WMoSb2Cl2 (P3m1)

This crystal was derived from WMoAs2Cl2 (P3m1; itself made from WSe2 by substitution) by replacing As by Sb.

The geometry is from PBE+D3(BJ) (GPAW, 550 eV cutoff) under symmetry constraints. Single-point runs followed with the hybrid HSE06 (PySCF) and LAK (VASP). Values from the machine-learned potential PET-OMAD-S+D3(BJ) follow a separate relaxation.

Computing times, on virtual CPUs of a shared server
Method | k-points | One run
PBE+D3(BJ) (GPAW) | 9×9×2 | 2.4 min on 2 CPUs
LAK (VASP) | 9×9×2 | not given
HSE06 (PySCF) | 5×5×1 | not given
PET-OMAD-S+D3(BJ) | n/a | under 1 s on 1 CPU
One run is the wall time to compute the 6-atom cell from scratch, at fixed geometry with those k-points, plus any analysis of its bands, orbitals and charges, which differs between methods.

Spin-orbit coupling is left out of the properties listed below, though the crystal holds W. In PBE+D3(BJ), the conduction edge lies off the points of symmetry and was only roughly located, which at times puts the electron mass 10% or more off.

The crystal is trigonal (P3m1). Its primitive cell in fractional coordinates:
a, b, c = 3.272, 3.272, 13.562 Å; α, β, γ = 90°, 90°, 120°
Cl 0.6667 0.3333 0.8768
Cl 0 0 0.3768
Sb 0.6667 0.3333 0.6141
Sb 0 0 0.1121
Mo 0 0 0.7614
W 0.6667 0.3333 0.2589

At 0 K, PET-OMAD-S+D3(BJ) finds no imaginary vibration in a supercell of 24 atoms.

Property | Method and value
Band gap (eV) | PBE+D3(BJ) gives 0.53, HSE06 gives 1.03, LAK gives 0.82
Formation energy (eV/atom) | PBE+D3(BJ) gives −0.140, PET-OMAD-S+D3(BJ) gives −0.158
Volume per atom (Å³) | PBE+D3(BJ) gives 20.96, PET-OMAD-S+D3(BJ) gives 19.82
Bulk modulus (GPa) | PET-OMAD-S+D3(BJ) gives 64
Harmonic-mean electron mass (m_e) | PBE+D3(BJ) gives 0.564, LAK gives 0.576
Harmonic-mean hole mass (m_e) | PBE+D3(BJ) gives 1.13, LAK gives 1.08

In PBE+D3(BJ) the gap is indirect; the valence edge is mainly W d and Sb p; the conduction edge is mainly Mo d and W d.